Relaxed structures: Nb4N5

Films of Nb4N5 with (110) faces were cut to different thicknesses. Each has the bulk's composition, and bare surfaces. The in-plane lattice was held at the bulk's, and all atoms relaxed.

The (110) surface of Nb4N5 (I4/m), 4.8 Å film, relaxed in r2SCAN:
9
Lattice="4.2817 0 0 -2.1409 4.8635 0 0 0 16.8418" pbc="T T F"
N 2.141 3.797 6.294
Nb 0 3.981 6.669
N 0 2.099 7.409
Nb 2.141 2.147 7.473
N 2.141 0 8.421
Nb 0 2.717 9.369
N 2.141 2.764 9.433
Nb 2.141 0.882 10.173
N 0 1.066 10.547

The (110) surface of Nb4N5 (I4/m), 4.8 Å film, relaxed in PBEsol:
9
Lattice="4.2642 0 0 -2.1321 4.8256 0 0 0 16.8418" pbc="T T F"
N 2.132 3.77 6.307
Nb 0 3.934 6.676
N 0 2.06 7.417
Nb 2.132 2.114 7.484
N 2.132 0 8.421
Nb 0 2.712 9.358
N 2.132 2.766 9.425
Nb 2.132 0.892 10.166
N 0 1.056 10.535

The (110) surface of Nb4N5 (I4/m), 9.7 Å film, relaxed in r2SCAN:
18
Lattice="4.2817 0 0 -2.1409 4.8635 0 0 0 21.6674" pbc="T T F"
N 2.141 3.789 6.267
Nb 0 3.943 6.637
N 0 2.082 7.347
Nb 2.141 2.174 7.491
N 2.141 0.073 8.346
Nb 0 2.99 9.303
N 2.141 2.895 9.43
Nb 2.141 0.825 10.238
N 0 1.036 10.311
N 0 3.828 11.357
Nb 2.141 4.038 11.429
N 2.141 1.969 12.238
Nb 0 1.873 12.364
N 2.141 4.79 13.321
Nb 2.141 2.689 14.177
N 0 2.782 14.32
Nb 0 0.921 15.031
N 2.141 1.075 15.4

The (110) surface of Nb4N5 (I4/m), 9.7 Å film, relaxed in PBEsol:
18
Lattice="4.2642 0 0 -2.1321 4.8256 0 0 0 21.6674" pbc="T T F"
N 2.132 3.767 6.307
Nb 0 3.91 6.67
N 0 2.053 7.38
Nb 2.132 2.142 7.523
N 2.132 0.068 8.373
Nb 0 2.959 9.33
N 2.132 2.886 9.436
Nb 2.132 0.838 10.265
N 0 1.015 10.298
N 0 3.81 11.369
Nb 2.132 3.988 11.402
N 2.132 1.939 12.231
Nb 0 1.867 12.337
N 2.132 4.757 13.294
Nb 2.132 2.684 14.145
N 0 2.773 14.288
Nb 0 0.915 14.997
N 2.132 1.059 15.36

The (110) surface of Nb4N5 (I4/m), 14.5 Å film, relaxed in r2SCAN:
27
Lattice="4.2817 0 0 -2.1409 4.8635 0 0 0 26.493" pbc="T T F"
N 2.141 3.786 6.242
Nb 0 3.933 6.618
N 0 2.078 7.333
Nb 2.141 2.176 7.475
N 2.141 0.082 8.324
Nb 0 3.019 9.282
N 2.141 2.896 9.397
Nb 2.141 0.824 10.229
N 0 1.064 10.333
N 0 3.842 11.344
Nb 2.141 4.001 11.376
N 2.141 1.957 12.177
Nb 0 1.912 12.366
N 0 0 13.246
Nb 2.141 2.951 14.127
N 0 2.907 14.316
Nb 0 0.863 15.117
N 2.141 1.022 15.149
N 2.141 3.799 16.16
Nb 0 4.039 16.264
N 0 1.967 17.096
Nb 2.141 1.845 17.211
N 0 4.781 18.169
Nb 0 2.687 19.018
N 2.141 2.785 19.16
Nb 2.141 0.93 19.875
N 0 1.077 20.251

The (110) surface of Nb4N5 (I4/m), 14.5 Å film, relaxed in PBEsol:
27
Lattice="4.2642 0 0 -2.1321 4.8256 0 0 0 26.493" pbc="T T F"
N 2.132 3.763 6.301
Nb 0 3.9 6.669
N 0 2.048 7.387
Nb 2.132 2.141 7.527
N 2.132 0.075 8.37
Nb 0 2.985 9.328
N 2.132 2.888 9.426
Nb 2.132 0.838 10.274
N 0 1.047 10.339
N 0 3.824 11.373
Nb 2.132 3.964 11.383
N 2.132 1.93 12.196
Nb 0 1.902 12.363
N 0 0 13.246
Nb 2.132 2.924 14.13
N 0 2.895 14.297
Nb 0 0.862 15.11
N 2.132 1.001 15.12
N 2.132 3.779 16.154
Nb 0 3.988 16.219
N 0 1.937 17.067
Nb 2.132 1.841 17.165
N 0 4.751 18.123
Nb 0 2.684 18.966
N 2.132 2.778 19.106
Nb 2.132 0.926 19.824
N 0 1.063 20.192

The (110) surface of Nb4N5 (I4/m), 19.3 Å film, relaxed in r2SCAN:
36
Lattice="4.2817 0 0 -2.1409 4.8635 0 0 0 31.3186" pbc="T T F"
N 2.141 3.793 6.22
Nb 0 3.939 6.598
N 0 2.086 7.314
Nb 2.141 2.185 7.455
N 2.141 0.089 8.301
Nb 0 3.029 9.266
N 2.141 2.901 9.374
Nb 2.141 0.826 10.205
N 0 1.073 10.32
N 0 3.851 11.328
Nb 2.141 3.998 11.344
N 2.141 1.964 12.159
Nb 0 1.924 12.348
N 0 0.016 13.22
Nb 2.141 2.988 14.099
N 0 2.911 14.282
Nb 0 0.864 15.113
N 2.141 1.049 15.169
N 2.141 3.815 16.15
Nb 0 4 16.206
N 0 1.952 17.036
Nb 2.141 1.876 17.22
N 0 4.847 18.098
Nb 0 2.94 18.971
N 2.141 2.9 19.16
Nb 2.141 0.865 19.974
N 0 1.013 19.99
N 0 3.79 20.999
Nb 2.141 4.037 21.113
N 2.141 1.963 21.945
Nb 0 1.834 22.053
N 2.141 4.774 23.018
Nb 2.141 2.678 23.864
N 0 2.777 24.005
Nb 0 0.924 24.721
N 2.141 1.071 25.099

The (110) surface of Nb4N5 (I4/m), 19.3 Å film, relaxed in PBEsol:
36
Lattice="4.2642 0 0 -2.1321 4.8256 0 0 0 31.3186" pbc="T T F"
N 2.132 3.766 6.294
Nb 0 3.905 6.662
N 0 2.053 7.38
Nb 2.132 2.145 7.52
N 2.132 0.077 8.362
Nb 0 2.987 9.324
N 2.132 2.895 9.418
Nb 2.132 0.844 10.266
N 0 1.047 10.333
N 0 3.829 11.368
Nb 2.132 3.965 11.371
N 2.132 1.935 12.195
Nb 0 1.903 12.363
N 0 0.009 13.24
Nb 2.132 2.945 14.12
N 0 2.901 14.28
Nb 0 0.866 15.115
N 2.132 1.028 15.164
N 2.132 3.798 16.154
Nb 0 3.96 16.203
N 0 1.925 17.039
Nb 2.132 1.881 17.199
N 0 4.817 18.078
Nb 0 2.923 18.956
N 2.132 2.89 19.123
Nb 2.132 0.86 19.948
N 0 0.996 19.951
N 0 3.779 20.986
Nb 2.132 3.981 21.052
N 2.132 1.931 21.901
Nb 0 1.838 21.995
N 2.132 4.748 22.957
Nb 2.132 2.681 23.799
N 0 2.773 23.938
Nb 0 0.921 24.657
N 2.132 1.06 25.024
